Hexagonal Hf4C3Si from first principles

Hf4C3Si was built from Nb4C3Si (P63/mmc) by replacing Nb by Ta, then replacing Ta by Hf.

Our DFT code relaxed the cell in r2SCAN, with our DFT code's soft PAW datasets, plane waves to 500 eV, Gaussian smearing of 0.1 eV. A copy was also relaxed with PBEsol (our DFT code) and the machine-learned potential PET-MAD-S 1.6.

Computing times, on virtual CPUs of a shared Intel Xeon (Granite Rapids) server
Method | k-points | One run
r2SCAN (our DFT code) | 11×11×1 | 2.3 min on 1 CPU
r2SCAN (VASP) | 11×11×1 | not given
PBEsol (our DFT code) | 11×11×1 | 71 s on 1 CPU
r2SCAN+SOC (our DFT code) | 11×11×1 | 9.1 min on 2 CPUs
PET-MAD-S 1.6 | n/a | under 1 s on 1 CPU
One run is the wall time to compute the 16-atom cell from scratch, at fixed geometry with those k-points, plus any analysis of its bands, orbitals and charges, which differs between methods.

The density of states is a broadened average over interpolated bands, and can be 20% or more from the value at the Fermi level itself. The formation energy's elemental references include diamond-cubic C.

Formation energy (eV/atom): r2SCAN gives −1.033, PBEsol gives −0.956, PET-MAD-S 1.6 gives −1.020
Volume per atom (Å³): r2SCAN gives 14.01, PBEsol gives 13.73, PET-MAD-S 1.6 gives 14.04
Bulk modulus (GPa): PET-MAD-S 1.6 gives 184
Density of states within 0.4 eV of E_F (states/eV per atom): r2SCAN gives 0.19, PBEsol gives 0.20

It has no band gap in r2SCAN, and the states at the Fermi level are mainly Hf d. With 14×14×2 k-points in place of 11×11×1, r2SCAN gives a density of states within 0.4 eV of E_F of 0.22 states/eV per atom.

At 0 K, PBEsol finds no imaginary vibration at the zone centre, though PET-MAD-S 1.6 finds it unstable, with imaginary vibration in a supercell of 64 atoms (down to 160i cm⁻¹).

The crystal is hexagonal (P63/mmc). Its primitive cell in extended XYZ format, in Å:
16
Lattice="3.2972 0 0 -1.6486 2.8554 0 0 0 23.8099" pbc="T T T"
C 0 0 0
C 0 0 11.905
C 0 1.904 21.093
C 1.649 0.952 2.717
C 1.649 0.952 9.188
C 0 1.904 14.622
Si 1.649 0.952 17.857
Si 0 1.904 5.952
Hf 1.649 0.952 22.511
Hf 0 1.904 1.299
Hf 0 1.904 10.606
Hf 1.649 0.952 13.204
Hf 0 0 19.907
Hf 0 0 3.903
Hf 0 0 8.002
Hf 0 0 15.808